Relaxed structures: NbMoAg2Al4

One point defect at a time was put into NbMoAg2Al4: Al vacancy (site 1 of 4); Al vacancy (site 4 of 4); Mo-on-Al antisite (site 4 of 4). The perfect cell has 32 atoms. Its lattice was held, and the atoms relaxed.

A neutral Al vacancy (site 1 of 4) in NbMoAg2Al4 (Pmm2), 32-atom cell, relaxed in r2SCAN:
{"group": "Fmm2", "cell": {"a": 7.883, "b": 15.444, "c": 16.966}, "sites": [["Ag", "8b", 0.25, 0.25, 0.1223], ["Ag", "8d", 0.2435, 0, 0.6261], ["Ag", "16e", 0.2498, 0.1244, 0.5042], ["Al", "4a", 0, 0, 0.2465], ["Al", "8b", 0.25, 0.25, 0.3812], ["Al", "8c", 0, 0.1241, 0.8783], ["Al", "8c", 0, 0.1259, 0.3806], ["Al", "8c", 0, 0.126, 0.1171], ["Al", "8c", 0, 0.1263, 0.6178], ["Al", "8c", 0, 0.2445, 0.7475], ["Al", "8d", 0.2475, 0, 0.3803], ["Mo", "4a", 0, 0, 0.4962], ["Mo", "4a", 0, 0, 0.9933], ["Mo", "8c", 0, 0.2489, 0.995], ["Nb", "16e", 0.2392, 0.127, 0.2523]]}

A neutral Al vacancy (site 1 of 4) in NbMoAg2Al4 (Pmm2), 32-atom cell, relaxed in PBEsol:
{"group": "Fmm2", "cell": {"a": 7.835, "b": 15.41, "c": 16.88}, "sites": [["Ag", "8b", 0.25, 0.25, 0.1222], ["Ag", "8d", 0.2451, 0, 0.6258], ["Ag", "16e", 0.2495, 0.1244, 0.5045], ["Al", "4a", 0, 0, 0.2461], ["Al", "8b", 0.25, 0.25, 0.3812], ["Al", "8c", 0, 0.1241, 0.8782], ["Al", "8c", 0, 0.1245, 0.619], ["Al", "8c", 0, 0.1254, 0.1169], ["Al", "8c", 0, 0.1257, 0.3808], ["Al", "8c", 0, 0.2453, 0.7468], ["Al", "8d", 0.2484, 0, 0.3799], ["Mo", "4a", 0, 0, 0.4966], ["Mo", "4a", 0, 0, 0.9935], ["Mo", "8c", 0, 0.249, 0.9956], ["Nb", "16e", 0.2403, 0.127, 0.252]]}

A neutral Al vacancy (site 4 of 4) in NbMoAg2Al4 (Pmm2), 32-atom cell, relaxed in r2SCAN:
{"group": "Fmm2", "cell": {"a": 7.883, "b": 15.444, "c": 16.966}, "sites": [["Ag", "8b", 0.25, 0.25, 0.1348], ["Ag", "8d", 0.2389, 0, 0.1135], ["Ag", "16e", 0.2499, 0.1193, 0.7486], ["Al", "4a", 0, 0, 0.2413], ["Al", "4a", 0, 0, 0.5068], ["Al", "4a", 0, 0, 0.7396], ["Al", "8c", 0, 0.1233, 0.3718], ["Al", "8c", 0, 0.1247, 0.8714], ["Al", "8c", 0, 0.2468, 0.2425], ["Al", "8c", 0, 0.2487, 0.0056], ["Al", "16e", 0.2443, 0.1309, 0.5077], ["Mo", "8c", 0, 0.1253, 0.6216], ["Mo", "8c", 0, 0.1262, 0.1175], ["Nb", "8b", 0.25, 0.25, 0.3776], ["Nb", "8d", 0.2478, 0, 0.8845]]}

A neutral Al vacancy (site 4 of 4) in NbMoAg2Al4 (Pmm2), 32-atom cell, relaxed in PBEsol:
{"group": "Fmm2", "cell": {"a": 7.835, "b": 15.41, "c": 16.88}, "sites": [["Ag", "8b", 0.25, 0.25, 0.1326], ["Ag", "8d", 0.2391, 0, 0.1177], ["Ag", "16e", 0.2489, 0.1214, 0.7483], ["Al", "4a", 0, 0, 0.2414], ["Al", "4a", 0, 0, 0.5063], ["Al", "4a", 0, 0, 0.7392], ["Al", "8c", 0, 0.1242, 0.8725], ["Al", "8c", 0, 0.1242, 0.3709], ["Al", "8c", 0, 0.2484, 0.2423], ["Al", "8c", 0, 0.2499, 0.5063], ["Al", "16e", 0.2491, 0.1279, 0.5073], ["Mo", "8c", 0, 0.1246, 0.6213], ["Mo", "8c", 0, 0.127, 0.1196], ["Nb", "8b", 0.25, 0.25, 0.3779], ["Nb", "8d", 0.2496, 0, 0.3814]]}

A neutral Mo-on-Al antisite (site 4 of 4) in NbMoAg2Al4 (Pmm2), 32-atom cell, relaxed in r2SCAN:
{"group": "Fmm2", "cell": {"a": 7.883, "b": 15.444, "c": 16.966}, "sites": [["Ag", "8b", 0.25, 0.25, 0.1293], ["Ag", "8d", 0.2392, 0, 0.6314], ["Ag", "16e", 0.2473, 0.1241, 0.2487], ["Al", "4a", 0, 0, 0.2441], ["Al", "4a", 0, 0, 0.5061], ["Al", "4a", 0, 0, 0.7457], ["Al", "8c", 0, 0.1248, 0.3708], ["Al", "8c", 0, 0.1257, 0.875], ["Al", "8c", 0, 0.2476, 0.7423], ["Al", "8c", 0, 0.2496, 0.0031], ["Al", "16e", 0.2448, 0.1274, 0.5046], ["Mo", "4a", 0, 0, 0.0061], ["Mo", "8c", 0, 0.1162, 0.1128], ["Mo", "8c", 0, 0.1272, 0.619], ["Nb", "8b", 0.25, 0.25, 0.3766], ["Nb", "8d", 0.2466, 0, 0.8823]]}

A neutral Mo-on-Al antisite (site 4 of 4) in NbMoAg2Al4 (Pmm2), 32-atom cell, relaxed in PBEsol:
{"group": "Fmm2", "cell": {"a": 7.835, "b": 15.41, "c": 16.88}, "sites": [["Ag", "8b", 0.25, 0.25, 0.1295], ["Ag", "8d", 0.2408, 0, 0.6314], ["Ag", "16e", 0.2476, 0.1241, 0.2487], ["Al", "4a", 0, 0, 0.244], ["Al", "4a", 0, 0, 0.5065], ["Al", "4a", 0, 0, 0.7452], ["Al", "8c", 0, 0.1247, 0.3701], ["Al", "8c", 0, 0.1255, 0.8745], ["Al", "8c", 0, 0.2479, 0.7419], ["Al", "8c", 0, 0.2499, 0.0035], ["Al", "16e", 0.2455, 0.1271, 0.5046], ["Mo", "4a", 0, 0, 0.0063], ["Mo", "8c", 0, 0.1167, 0.1135], ["Mo", "8c", 0, 0.1268, 0.6194], ["Nb", "8b", 0.25, 0.25, 0.3764], ["Nb", "8d", 0.2465, 0, 0.8822]]}
